Relaxed structures from a DFT study of Na on Al's site in AlSb (F-43m)

They can include metastable forms and reference structures, such as a clean host or a free molecule. Learned potentials proposed many of the starting structures, and made any amorphous part.

A periodic cell (Al26NaSb27, charge -2), relaxed in r2SCAN+rVV10 with forces of up to 0.14 eV/Å left:
54
Lattice="9.2372 0 -9.2372 0 9.2372 -9.2372 9.2372 9.2372 0" pbc="T T T"
Al 12.221 12.218 -18.43
Al 15.371 15.377 -18.377
Sb 10.582 10.62 -17.131
Sb 13.785 13.782 -16.961
Sb 16.817 16.827 -16.758
Al 12.206 9.311 -15.507
Al 9.284 12.22 -15.491
Al 6.144 9.216 -15.352
Al 15.37 12.315 -15.388
Al 12.316 15.361 -15.395
Al 18.45 15.383 -15.361
Sb 10.784 7.708 -13.862
Sb 13.794 10.743 -13.92
Sb 10.747 13.787 -13.923
Sb 16.942 13.837 -13.855
Sb 13.842 16.932 -13.861
Sb 7.697 10.797 -13.848
Al 9.221 3.105 -12.314
Al 12.339 6.204 -12.289
Al 3.116 9.217 -12.323
Al 9.236 9.238 -12.32
Al 15.389 9.337 -12.323
Al 12.323 12.315 -12.346
Al 6.192 12.357 -12.284
Al 9.336 15.384 -12.333
Al 15.385 15.375 -12.327
Sb 16.852 10.929 -10.86
Sb 10.94 16.842 -10.877
Sb 10.796 4.63 -10.777
Sb 7.691 7.687 -10.784
Sb 4.629 10.798 -10.777
Sb 10.785 10.786 -10.773
Sb 13.854 13.838 -10.771
Sb 13.907 7.727 -10.749
Sb 7.726 13.917 -10.748
Al 6.159 3.106 -9.256
Al 3.112 6.149 -9.262
Al 9.241 6.154 -9.233
Al 6.157 9.238 -9.238
Al 12.338 9.252 -9.223
Al 9.248 12.335 -9.227
Sb 7.697 4.63 -7.68
Sb 4.614 7.709 -7.69
Sb 10.787 7.705 -7.688
Sb 7.706 10.784 -7.689
Sb 13.878 10.794 -7.678
Sb 10.788 13.883 -7.688
Al 3.09 3.098 -6.148
Al 6.186 6.204 -6.136
Al 9.253 9.25 -6.135
Sb 4.636 4.651 -4.602
Sb 7.726 7.727 -4.567
Sb 10.797 10.795 -4.596
Na 8.879 8.854 -0.337

A periodic cell (Al26NaSb27), relaxed in r2SCAN+rVV10:
54
Lattice="9.2372 0 -9.2372 0 9.2372 -9.2372 9.2372 9.2372 0" pbc="T T T"
Al 12.178 12.197 -18.428
Sb 10.583 10.516 -17.127
Sb 13.759 13.755 -16.956
Sb 16.454 16.758 -16.455
Al 12.26 9.34 -15.452
Al 9.28 12.194 -15.531
Al 15.37 12.336 -15.37
Al 9.172 6.191 -15.245
Sb 10.753 13.753 -13.955
Sb 13.853 10.76 -13.858
Sb 13.854 16.845 -13.854
Sb 10.776 7.77 -13.833
Sb 7.711 10.889 -13.777
Sb 16.954 13.756 -13.758
Al 6.207 6.124 -12.265
Al 12.295 6.21 -12.29
Al 9.23 9.278 -12.284
Al 15.448 9.343 -12.263
Al 12.338 12.335 -12.342
Al 18.433 12.204 -12.183
Sb 11.26 16.753 -11.261
Sb 10.781 4.603 -10.778
Sb 7.715 7.713 -10.757
Sb 13.837 7.771 -10.773
Sb 4.701 10.895 -10.751
Sb 10.766 10.853 -10.765
Sb 13.952 13.754 -10.758
Sb 7.751 14.056 -10.723
Sb 17.118 10.531 -10.594
Al 3.23 6.189 -9.297
Al 15.529 12.204 -9.278
Na 9.221 17.393 -9.257
Al 9.239 6.13 -9.234
Al 15.251 6.185 -9.177
Al 6.193 9.279 -9.238
Al 12.288 9.28 -9.229
Al 9.241 12.413 -9.233
Sb 7.697 4.603 -7.692
Sb 10.761 7.716 -7.712
Sb 4.644 7.769 -7.695
Sb 7.713 10.854 -7.704
Sb 13.778 10.896 -7.714
Sb 10.725 14.066 -7.748
Al 3.034 3.269 -6.204
Al 12.267 6.12 -6.207
Al 6.186 6.209 -6.176
Al 9.249 9.281 -6.181
Al 6.037 0.273 -6.04
Sb 10.767 10.895 -4.692
Sb 4.619 4.715 -4.616
Sb 7.704 7.77 -4.634
Al 3.204 0.276 -3.19
Al 9.3 6.182 -3.225
Al 6.204 3.263 -3.032

A periodic cell (Al26NaSb27, net moment 2 μB), relaxed in r2SCAN+rVV10 with forces of up to 0.10 eV/Å left:
54
Lattice="9.2372 0 -9.2372 0 9.2372 -9.2372 9.2372 9.2372 0" pbc="T T T"
Sb 10.641 10.682 -17.069
Sb 13.785 13.805 -16.936
Sb 16.614 16.662 -16.609
Al 12.258 9.353 -15.453
Al 15.386 12.339 -15.384
Al 9.269 6.135 -15.298
Sb 10.792 7.761 -13.856
Sb 13.846 10.792 -13.865
Sb 10.774 13.806 -13.925
Sb 13.857 16.948 -13.854
Sb 7.716 10.835 -13.842
Sb 16.936 13.823 -13.796
Al 6.176 6.183 -12.299
Al 12.319 6.213 -12.31
Al 9.236 9.269 -12.311
Al 15.43 9.346 -12.281
Al 12.327 12.34 -12.326
Al 9.235 3.066 -12.239
Sb 11.102 16.661 -11.097
Sb 10.79 4.663 -10.774
Sb 7.705 7.734 -10.768
Sb 13.866 7.756 -10.781
Sb 4.632 10.834 -10.757
Sb 10.782 10.812 -10.774
Sb 13.916 13.824 -10.775
Sb 7.709 13.902 -10.764
Sb 17.014 10.747 -10.697
Al 15.297 6.12 -9.254
Na 9.181 17.787 -9.293
Al 12.223 3.034 -9.213
Al 6.235 3.066 -9.236
Al 3.176 6.136 -9.2
Al 9.241 6.184 -9.233
Al 6.164 9.27 -9.236
Al 12.32 9.268 -9.23
Al 9.241 12.342 -9.234
Sb 7.7 4.664 -7.683
Sb 10.779 7.732 -7.696
Sb 4.621 7.762 -7.679
Sb 7.702 10.812 -7.69
Sb 13.849 10.834 -7.706
Sb 10.771 13.901 -7.701
Al 9.263 3.035 -6.251
Al 3.085 3.135 -6.152
Al 6.166 6.213 -6.152
Al 12.307 6.173 -6.167
Al 9.246 9.267 -6.153
Al 6.113 0.106 -6.102
Sb 4.623 4.677 -4.613
Sb 7.694 7.757 -4.605
Sb 10.767 10.834 -4.625
Al 9.221 6.119 -3.176
Al 3.134 0.105 -3.124
Al 6.161 3.133 -3.075

A periodic cell (Al26NaSb27, charge +2), relaxed in r2SCAN+rVV10:
54
Lattice="9.2372 0 -9.2372 0 9.2372 -9.2372 9.2372 9.2372 0" pbc="T T T"
Al 12.214 12.214 -18.431
Sb 10.468 10.491 -17.278
Sb 13.816 13.816 -16.981
Sb 16.92 16.894 -16.822
Al 12.133 9.261 -15.599
Al 9.279 12.162 -15.562
Sb 13.709 10.768 -14.059
Sb 10.759 13.775 -14.026
Sb 16.933 13.882 -13.909
Sb 13.907 16.933 -13.924
Sb 10.826 7.718 -13.824
Sb 7.738 10.829 -13.808
Al 6.245 6.242 -12.354
Al 15.221 9.333 -12.407
Al 12.273 12.298 -12.425
Al 9.303 15.273 -12.368
Al 9.234 3.195 -12.266
Al 12.34 6.19 -12.252
Al 3.204 9.211 -12.263
Al 9.273 9.26 -12.312
Al 6.193 12.337 -12.233
Sb 16.387 11.302 -11.038
Sb 11.256 16.435 -10.957
Sb 13.887 13.849 -10.941
Sb 7.741 7.732 -10.763
Sb 10.805 10.81 -10.776
Sb 10.79 4.654 -10.702
Sb 13.867 7.755 -10.731
Sb 4.659 10.767 -10.697
Sb 7.751 13.872 -10.717
Al 9.249 6.214 -9.199
Al 15.412 6.187 -9.225
Al 6.216 9.233 -9.195
Al 12.32 9.292 -9.211
Al 9.278 12.314 -9.205
Al 6.064 3.247 -8.973
Al 3.243 6.04 -8.979
Sb 10.787 7.755 -7.666
Sb 7.744 10.778 -7.658
Sb 7.74 4.716 -7.589
Sb 4.721 7.706 -7.6
Sb 13.809 10.798 -7.596
Sb 10.813 13.772 -7.591
Al 12.336 6.166 -6.208
Al 6.15 12.334 -6.199
Al 6.232 0.094 -6.138
Al 0.092 6.198 -6.14
Al 9.267 9.268 -6.092
Al 3.075 3.048 -5.965
Al 6.212 6.202 -5.982
Sb 4.644 4.628 -4.512
Sb 7.761 7.778 -4.468
Sb 10.751 10.729 -4.434
Na 8.835 8.904 -0.995

A periodic cell (Al26NaSb27, charge -1, net moment 1 μB), relaxed in r2SCAN+rVV10 with forces of up to 0.12 eV/Å left:
54
Lattice="9.2372 0 -9.2372 0 9.2372 -9.2372 9.2372 9.2372 0" pbc="T T T"
Al 12.209 12.252 -18.425
Sb 10.632 10.629 -17.081
Sb 13.773 13.798 -16.945
Sb 16.632 16.732 -16.624
Al 12.261 9.343 -15.452
Al 9.289 12.249 -15.5
Al 15.372 12.342 -15.375
Al 9.211 6.146 -15.296
Sb 10.779 7.749 -13.857
Sb 13.85 10.767 -13.86
Sb 10.765 13.798 -13.936
Sb 13.852 16.955 -13.858
Sb 7.711 10.85 -13.839
Sb 16.94 13.805 -13.781
Al 6.166 6.171 -12.306
Al 12.309 6.211 -12.301
Al 9.232 9.271 -12.313
Al 15.444 9.35 -12.264
Al 12.335 12.342 -12.338
Al 9.191 3.033 -12.221
Sb 11.098 16.724 -11.085
Sb 10.781 4.637 -10.777
Sb 7.702 7.724 -10.771
Sb 13.865 7.75 -10.772
Sb 10.778 10.823 -10.776
Sb 4.638 10.852 -10.76
Sb 13.932 13.801 -10.768
Sb 7.716 13.947 -10.756
Sb 17.06 10.668 -10.651
Al 6.255 3.03 -9.278
Al 3.182 6.143 -9.257
Na 9.205 17.748 -9.28
Al 15.301 6.142 -9.202
Al 9.237 6.165 -9.234
Al 6.163 9.272 -9.24
Al 12.318 9.273 -9.229
Al 9.24 12.365 -9.233
Sb 7.698 4.635 -7.689
Sb 4.622 7.749 -7.692
Sb 10.772 7.729 -7.701
Sb 7.699 10.823 -7.693
Sb 13.841 10.852 -7.707
Sb 10.763 13.947 -7.71
Al 3.067 3.163 -6.168
Al 6.176 6.21 -6.161
Al 12.304 6.167 -6.169
Al 9.246 9.273 -6.153
Al 6.109 0.119 -6.106
Sb 4.622 4.684 -4.614
Sb 7.703 7.751 -4.604
Sb 10.767 10.853 -4.629
Al 9.271 6.141 -3.17
Al 3.133 0.123 -3.125
Al 6.176 3.162 -3.062

A periodic cell (Al26NaSb27, charge +1, net moment 1 μB), relaxed in r2SCAN+rVV10:
54
Lattice="9.2372 0 -9.2372 0 9.2372 -9.2372 9.2372 9.2372 0" pbc="T T T"
Sb 10.587 10.579 -17.124
Sb 13.766 13.756 -16.944
Sb 16.442 16.72 -16.447
Al 12.25 9.333 -15.461
Al 15.376 12.323 -15.373
Al 9.203 6.186 -15.253
Sb 13.852 10.758 -13.858
Sb 10.765 13.755 -13.948
Sb 13.857 16.826 -13.855
Sb 10.779 7.774 -13.834
Sb 7.714 10.878 -13.775
Sb 16.945 13.764 -13.769
Al 6.216 6.13 -12.257
Al 12.306 6.213 -12.303
Al 9.233 9.275 -12.283
Al 15.448 9.324 -12.262
Al 12.336 12.324 -12.338
Al 9.244 3.002 -12.202
Sb 11.265 16.717 -11.271
Sb 10.793 4.632 -10.778
Sb 7.718 7.717 -10.755
Sb 13.838 7.768 -10.774
Sb 10.768 10.845 -10.766
Sb 4.702 10.88 -10.753
Sb 13.94 13.764 -10.767
Sb 7.751 14.03 -10.723
Sb 17.09 10.623 -10.62
Al 3.219 6.187 -9.265
Na 9.214 17.414 -9.262
Al 6.271 3.005 -9.226
Al 12.193 2.982 -9.222
Al 9.24 6.142 -9.234
Al 15.253 6.171 -9.201
Al 6.194 9.274 -9.237
Al 12.287 9.274 -9.232
Al 9.239 12.393 -9.234
Sb 7.698 4.633 -7.679
Sb 10.763 7.716 -7.712
Sb 4.642 7.774 -7.691
Sb 7.712 10.844 -7.702
Sb 13.773 10.88 -7.71
Sb 10.723 14.036 -7.748
Al 9.253 2.978 -6.282
Al 3.04 3.255 -6.194
Al 12.263 6.122 -6.211
Al 6.173 6.214 -6.165
Al 9.246 9.273 -6.184
Al 6.031 0.264 -6.029
Sb 10.769 10.877 -4.694
Sb 4.62 4.707 -4.617
Sb 7.702 7.769 -4.633
Al 3.215 0.263 -3.198
Al 9.275 6.169 -3.223
Al 6.198 3.249 -3.039

A periodic cell (Al26NaSb27, charge +1, net moment 1 μB), relaxed in r2SCAN+rVV10:
54
Lattice="9.2372 0 -9.2372 0 9.2372 -9.2372 9.2372 9.2372 0" pbc="T T T"
Sb 10.598 10.63 -17.109
Sb 13.78 13.781 -16.948
Sb 16.501 16.723 -16.493
Al 12.247 9.35 -15.467
Al 15.381 12.338 -15.381
Al 9.232 6.189 -15.272
Sb 13.853 10.771 -13.869
Sb 10.768 13.772 -13.95
Sb 13.857 16.851 -13.856
Sb 10.787 7.782 -13.838
Sb 7.712 10.877 -13.79
Sb 16.949 13.789 -13.786
Al 6.216 6.148 -12.268
Al 12.319 6.229 -12.306
Al 9.235 9.285 -12.293
Al 15.447 9.34 -12.274
Al 12.336 12.334 -12.343
Al 9.255 3.04 -12.22
Sb 11.235 16.703 -11.258
Sb 10.795 4.661 -10.779
Sb 7.714 7.735 -10.761
Sb 13.854 7.777 -10.776
Sb 10.777 10.843 -10.772
Sb 4.682 10.884 -10.756
Sb 13.938 13.782 -10.778
Sb 17.071 10.678 -10.656
Sb 7.746 14.006 -10.737
Al 3.207 6.186 -9.263
Na 9.232 17.566 -9.294
Al 6.266 3.034 -9.23
Al 12.2 3.016 -9.222
Al 9.24 6.169 -9.236
Al 15.28 6.176 -9.217
Al 6.185 9.289 -9.241
Al 12.303 9.284 -9.236
Al 9.247 12.39 -9.24
Sb 7.692 4.661 -7.685
Sb 10.771 7.735 -7.713
Sb 4.63 7.785 -7.701
Sb 7.711 10.85 -7.705
Sb 13.801 10.875 -7.711
Sb 10.742 14.012 -7.745
Al 9.241 3.011 -6.276
Al 3.059 3.237 -6.194
Al 12.272 6.142 -6.21
Al 6.163 6.234 -6.168
Al 9.248 9.287 -6.184
Al 6.057 0.232 -6.048
Sb 10.772 10.881 -4.689
Sb 4.623 4.711 -4.62
Sb 7.702 7.78 -4.637
Al 3.195 0.244 -3.187
Al 9.257 6.166 -3.223
Al 6.188 3.235 -3.049

A periodic cell (Al26NaSb27, charge +1, net moment 1 μB), relaxed in r2SCAN+rVV10:
54
Lattice="9.2372 0 -9.2372 0 9.2372 -9.2372 9.2372 9.2372 0" pbc="T T T"
Sb 10.535 10.536 -17.181
Sb 13.756 13.749 -16.951
Sb 16.511 16.718 -16.502
Al 12.213 9.332 -15.495
Al 15.37 12.32 -15.383
Al 9.228 6.177 -15.28
Sb 10.763 13.742 -13.969
Sb 13.819 10.757 -13.89
Sb 13.852 16.847 -13.864
Sb 10.783 7.762 -13.84
Sb 7.713 10.864 -13.797
Sb 16.931 13.789 -13.797
Al 6.203 6.147 -12.273
Al 12.315 6.217 -12.299
Al 9.229 9.266 -12.299
Al 15.411 9.334 -12.287
Al 12.326 12.322 -12.343
Al 9.252 3.06 -12.236
Sb 11.233 16.673 -11.219
Sb 10.796 4.646 -10.768
Sb 7.71 7.719 -10.762
Sb 13.85 7.763 -10.767
Sb 10.766 10.828 -10.775
Sb 4.681 10.857 -10.751
Sb 13.917 13.788 -10.782
Sb 16.994 10.753 -10.698
Sb 7.741 13.985 -10.732
Na 8.995 17.53 -9.515
Al 12.175 2.966 -9.217
Al 6.224 3.063 -9.199
Al 15.264 6.147 -9.204
Al 3.196 6.168 -9.226
Al 9.234 6.156 -9.234
Al 6.181 9.262 -9.233
Al 12.291 9.274 -9.234
Al 9.238 12.366 -9.232
Sb 7.7 4.651 -7.667
Sb 10.763 7.721 -7.709
Sb 4.637 7.76 -7.681
Sb 7.707 10.822 -7.696
Sb 13.785 10.861 -7.7
Sb 10.735 13.978 -7.727
Al 9.258 2.959 -6.308
Al 3.048 3.211 -6.169
Al 12.27 6.128 -6.211
Al 9.243 9.266 -6.169
Al 6.056 0.218 -6.052
Al 6.17 6.215 -6.14
Sb 10.764 10.854 -4.664
Sb 4.618 4.692 -4.608
Sb 7.704 7.765 -4.606
Al 3.186 0.208 -3.166
Al 9.271 6.13 -3.22
Al 6.186 3.212 -3.045

A periodic cell (Al26NaSb27), relaxed in r2SCAN+rVV10:
54
Lattice="9.2372 0 -9.2372 0 9.2372 -9.2372 9.2372 9.2372 0" pbc="T T T"
Al 12.166 12.171 -18.432
Sb 10.56 10.481 -17.148
Sb 13.745 13.738 -16.962
Sb 16.449 16.746 -16.455
Al 12.247 9.326 -15.466
Al 9.282 12.174 -15.542
Al 15.365 12.326 -15.377
Al 9.174 6.186 -15.254
Sb 10.75 13.742 -13.965
Sb 13.838 10.749 -13.872
Sb 13.855 16.839 -13.867
Sb 10.774 7.758 -13.834
Sb 7.707 10.881 -13.783
Sb 16.947 13.756 -13.772
Al 6.203 6.121 -12.272
Al 12.29 6.195 -12.292
Al 9.225 9.268 -12.291
Al 15.433 9.338 -12.275
Al 12.333 12.327 -12.347
Al 18.43 12.208 -12.203
Sb 11.249 16.753 -11.254
Sb 10.777 4.59 -10.779
Sb 7.713 7.704 -10.76
Sb 13.833 7.759 -10.779
Sb 10.757 10.846 -10.771
Sb 4.695 10.88 -10.76
Sb 13.937 13.761 -10.767
Sb 7.742 14.051 -10.732
Sb 17.088 10.561 -10.62
Na 9.105 17.402 -9.362
Al 3.216 6.188 -9.296
Al 15.507 12.216 -9.284
Al 9.233 6.117 -9.238
Al 15.238 6.171 -9.177
Al 6.188 9.268 -9.243
Al 12.279 9.269 -9.239
Al 9.232 12.407 -9.241
Sb 10.719 14.054 -7.754
Sb 7.695 4.59 -7.694
Sb 10.756 7.705 -7.719
Sb 4.642 7.758 -7.698
Sb 7.709 10.845 -7.71
Sb 13.767 10.888 -7.725
Al 3.025 3.257 -6.21
Al 12.264 6.112 -6.212
Al 6.184 6.197 -6.18
Al 9.24 9.267 -6.189
Al 6.034 0.271 -6.053
Sb 10.76 10.881 -4.7
Sb 4.613 4.706 -4.623
Sb 7.696 7.761 -4.635
Al 3.198 0.262 -3.2
Al 9.301 6.173 -3.233
Al 6.196 3.254 -3.039

A periodic cell (Al26NaSb27), relaxed in r2SCAN+rVV10 with forces of up to 0.17 eV/Å left:
54
Lattice="9.2372 0 -9.2372 0 9.2372 -9.2372 9.2372 9.2372 0" pbc="T T T"
Al 12.187 12.202 -18.417
Sb 10.582 10.473 -17.175
Sb 13.783 13.769 -16.961
Sb 16.527 16.858 -16.523
Al 9.261 12.129 -15.559
Al 12.253 9.321 -15.469
Al 15.373 12.326 -15.381
Al 9.162 6.215 -15.282
Sb 10.748 13.696 -13.994
Sb 13.854 10.741 -13.88
Sb 10.78 7.754 -13.838
Sb 7.69 10.861 -13.773
Sb 16.947 13.779 -13.795
Sb 13.768 16.814 -13.774
Al 12.342 12.31 -12.355
Al 6.205 6.103 -12.261
Al 12.299 6.203 -12.29
Al 9.231 9.261 -12.29
Al 15.446 9.328 -12.279
Al 18.414 12.226 -12.212
Sb 11.375 16.698 -11.384
Sb 10.785 4.588 -10.788
Sb 7.717 7.696 -10.761
Sb 13.844 7.761 -10.778
Sb 10.768 10.836 -10.773
Sb 13.973 13.704 -10.761
Sb 4.728 10.917 -10.736
Sb 7.775 14.076 -10.731
Sb 17.135 10.519 -10.63
Na 9.244 17.286 -9.428
Al 3.268 6.17 -9.323
Al 15.542 12.155 -9.27
Al 9.255 12.413 -9.25
Al 9.242 6.108 -9.243
Al 15.281 6.21 -9.162
Al 6.206 9.268 -9.243
Al 12.293 9.268 -9.234
Sb 10.73 14.084 -7.776
Sb 7.702 4.576 -7.702
Sb 10.762 7.7 -7.722
Sb 4.655 7.757 -7.707
Sb 7.722 10.857 -7.719
Sb 13.778 10.869 -7.697
Al 3.038 3.284 -6.229
Al 12.259 6.098 -6.214
Al 6.194 6.188 -6.19
Al 9.251 9.271 -6.202
Al 5.986 0.218 -5.991
Sb 7.709 7.761 -4.654
Sb 10.743 10.924 -4.728
Sb 4.622 4.712 -4.622
Al 9.321 6.16 -3.277
Al 3.18 0.374 -3.178
Al 6.223 3.279 -3.036

A periodic cell (Al26NaSb27, charge -1, net moment 1 μB), relaxed in r2SCAN+rVV10 with forces of up to 0.11 eV/Å left:
54
Lattice="9.2372 0 -9.2372 0 9.2372 -9.2372 9.2372 9.2372 0" pbc="T T T"
Al 12.252 12.313 -18.405
Sb 10.688 10.692 -17.056
Sb 13.818 13.852 -16.927
Sb 16.811 16.88 -16.794
Al 9.273 12.247 -15.49
Al 12.273 9.359 -15.428
Al 15.38 12.359 -15.362
Al 9.189 6.187 -15.333
Sb 10.782 7.751 -13.863
Sb 10.767 13.785 -13.941
Sb 13.877 16.961 -13.856
Sb 7.703 10.832 -13.842
Sb 13.864 10.783 -13.842
Sb 16.944 13.848 -13.796
Al 6.174 6.177 -12.288
Al 12.314 6.225 -12.3
Al 9.244 9.276 -12.315
Al 15.452 9.357 -12.253
Al 12.339 12.347 -12.321
Al 9.188 3.068 -12.233
Sb 11.231 16.558 -11.22
Sb 10.79 4.649 -10.775
Sb 7.714 7.736 -10.761
Sb 13.878 7.751 -10.769
Sb 10.784 10.82 -10.766
Sb 17.098 10.666 -10.664
Sb 4.641 10.86 -10.738
Sb 13.968 13.777 -10.748
Sb 7.706 13.935 -10.744
Na 9.492 17.829 -9.41
Al 6.286 2.995 -9.258
Al 3.215 6.108 -9.216
Al 9.248 6.173 -9.228
Al 15.351 6.19 -9.176
Al 6.174 9.279 -9.229
Al 12.335 9.276 -9.225
Al 9.25 12.367 -9.229
Sb 7.704 4.639 -7.688
Sb 10.782 7.736 -7.694
Sb 4.625 7.762 -7.68
Sb 7.703 10.835 -7.681
Sb 13.864 10.833 -7.686
Sb 10.765 13.939 -7.691
Al 3.083 3.152 -6.162
Al 6.175 6.204 -6.158
Al 12.309 6.177 -6.152
Al 9.254 9.28 -6.152
Al 6.157 0.062 -6.137
Sb 4.625 4.681 -4.606
Sb 7.699 7.762 -4.61
Sb 10.765 10.859 -4.621
Al 9.226 6.11 -3.19
Al 3.146 0.14 -3.122
Al 6.179 3.15 -3.062

A periodic cell (Al26NaSb27, charge -1, net moment 1 μB), relaxed in r2SCAN+rVV10 with forces of up to 0.13 eV/Å left:
54
Lattice="9.2372 0 -9.2372 0 9.2372 -9.2372 9.2372 9.2372 0" pbc="T T T"
Al 12.184 12.21 -18.429
Sb 10.576 10.563 -17.133
Sb 13.75 13.777 -16.96
Sb 16.621 16.707 -16.609
Al 12.235 9.334 -15.479
Al 9.288 12.216 -15.523
Al 15.363 12.337 -15.388
Al 9.222 6.137 -15.3
Sb 10.754 13.785 -13.955
Sb 10.783 7.739 -13.856
Sb 13.824 10.764 -13.888
Sb 13.847 16.948 -13.867
Sb 7.712 10.837 -13.839
Sb 16.931 13.806 -13.798
Al 6.162 6.17 -12.314
Al 12.315 6.203 -12.299
Al 9.233 9.26 -12.314
Al 15.42 9.351 -12.29
Al 12.325 12.339 -12.349
Al 18.429 12.284 -12.243
Sb 11.082 16.734 -11.062
Sb 10.786 4.627 -10.78
Sb 7.698 7.719 -10.775
Sb 13.869 7.746 -10.772
Sb 4.637 10.837 -10.765
Sb 10.775 10.819 -10.779
Sb 13.912 13.809 -10.782
Sb 7.72 13.941 -10.759
Sb 17.014 10.71 -10.696
Na 9.028 17.712 -9.415
Al 6.232 3.051 -9.284
Al 3.174 6.143 -9.255
Al 15.292 6.123 -9.204
Al 9.235 6.155 -9.242
Al 6.16 9.261 -9.239
Al 12.314 9.268 -9.234
Al 9.241 12.359 -9.233
Sb 7.698 4.628 -7.688
Sb 4.621 7.738 -7.689
Sb 10.767 7.722 -7.708
Sb 7.698 10.816 -7.697
Sb 13.841 10.846 -7.715
Sb 10.769 13.934 -7.708
Al 3.072 3.151 -6.166
Al 6.179 6.203 -6.157
Al 12.299 6.157 -6.178
Al 9.244 9.268 -6.156
Al 6.107 0.114 -6.111
Sb 4.625 4.674 -4.612
Sb 7.703 7.748 -4.602
Sb 10.767 10.844 -4.631
Al 9.281 6.135 -3.175
Al 3.128 0.107 -3.127
Al 6.178 3.151 -3.061

A periodic cell (Al26NaSb27, charge -2), relaxed in r2SCAN+rVV10:
54
Lattice="9.2372 0 -9.2372 0 9.2372 -9.2372 9.2372 9.2372 0" pbc="T T T"
Al 12.255 12.278 -18.431
Al 15.37 15.383 -18.411
Sb 10.69 10.739 -17.021
Sb 13.808 13.819 -16.956
Sb 16.808 16.817 -16.79
Al 12.257 9.338 -15.454
Al 9.283 12.276 -15.453
Al 15.373 12.33 -15.38
Al 12.317 15.381 -15.389
Al 18.434 15.385 -15.362
Al 15.387 18.451 -15.373
Sb 10.776 7.727 -13.881
Sb 7.692 10.805 -13.869
Sb 13.842 10.756 -13.866
Sb 10.751 13.82 -13.897
Sb 13.856 16.949 -13.861
Sb 16.949 13.832 -13.828
Al 9.203 3.075 -12.277
Al 12.32 6.212 -12.305
Al 9.233 9.254 -12.331
Al 15.433 9.34 -12.276
Al 6.173 12.345 -12.3
Al 12.33 12.331 -12.334
Al 9.294 15.383 -12.336
Al 15.389 15.385 -12.32
Al 12.343 18.453 -12.329
Sb 10.939 16.803 -10.912
Sb 10.789 4.639 -10.78
Sb 7.691 7.711 -10.782
Sb 13.894 7.728 -10.763
Sb 4.605 10.807 -10.782
Sb 10.783 10.79 -10.777
Sb 16.958 10.818 -10.752
Sb 13.888 13.827 -10.757
Sb 7.708 13.899 -10.761
Al 6.199 3.071 -9.264
Al 12.357 15.379 -9.271
Na 9.174 18.158 -9.322
Al 9.239 6.17 -9.233
Al 6.143 9.255 -9.241
Al 12.34 9.259 -9.225
Al 9.244 12.336 -9.229
Sb 7.695 4.638 -7.68
Sb 4.596 7.726 -7.694
Sb 10.785 7.717 -7.688
Sb 7.696 10.791 -7.689
Sb 13.882 10.803 -7.68
Sb 10.781 13.894 -7.692
Al 3.08 3.101 -6.155
Al 6.171 6.212 -6.149
Al 9.248 9.259 -6.133
Sb 4.625 4.656 -4.61
Sb 7.711 7.73 -4.576
Sb 10.791 10.805 -4.589

A periodic cell (Al26NaSb27, charge -2), relaxed in r2SCAN+rVV10 with forces of up to 0.11 eV/Å left:
54
Lattice="9.2372 0 -9.2372 0 9.2372 -9.2372 9.2372 9.2372 0" pbc="T T T"
Al 12.252 12.266 -18.428
Al 15.383 15.406 -18.392
Sb 10.65 10.696 -17.075
Sb 13.81 13.823 -16.957
Sb 16.863 16.892 -16.841
Al 12.228 9.322 -15.485
Al 9.287 12.253 -15.47
Al 6.166 9.219 -15.382
Al 15.373 12.329 -15.386
Al 12.318 15.383 -15.392
Al 18.43 15.419 -15.39
Sb 10.776 7.723 -13.875
Sb 7.694 10.81 -13.859
Sb 13.803 10.761 -13.906
Sb 10.752 13.81 -13.912
Sb 16.942 13.869 -13.865
Sb 13.871 16.944 -13.873
Al 9.207 3.119 -12.316
Al 12.321 6.215 -12.297
Al 3.13 9.22 -12.332
Al 9.235 9.255 -12.328
Al 15.385 9.333 -12.322
Al 12.322 12.328 -12.336
Al 6.186 12.362 -12.29
Al 9.32 15.391 -12.333
Al 15.39 15.388 -12.315
Sb 16.841 10.93 -10.871
Sb 10.961 16.82 -10.907
Sb 10.789 4.639 -10.778
Sb 7.695 7.713 -10.779
Sb 13.891 7.734 -10.758
Sb 4.625 10.811 -10.776
Sb 10.778 10.795 -10.77
Sb 13.861 13.844 -10.76
Sb 7.719 13.921 -10.753
Al 6.164 3.104 -9.254
Al 3.115 6.154 -9.258
Al 9.237 6.166 -9.232
Al 6.153 9.254 -9.234
Al 12.336 9.264 -9.222
Al 9.248 12.35 -9.226
Sb 7.697 4.635 -7.679
Sb 4.612 7.721 -7.688
Sb 10.781 7.719 -7.689
Sb 7.706 10.796 -7.689
Sb 13.874 10.807 -7.673
Sb 10.784 13.899 -7.684
Al 3.082 3.109 -6.142
Al 6.184 6.21 -6.139
Al 9.253 9.265 -6.13
Sb 4.631 4.663 -4.601
Sb 7.721 7.734 -4.571
Sb 10.796 10.804 -4.584
Na 9.054 9 -0.309
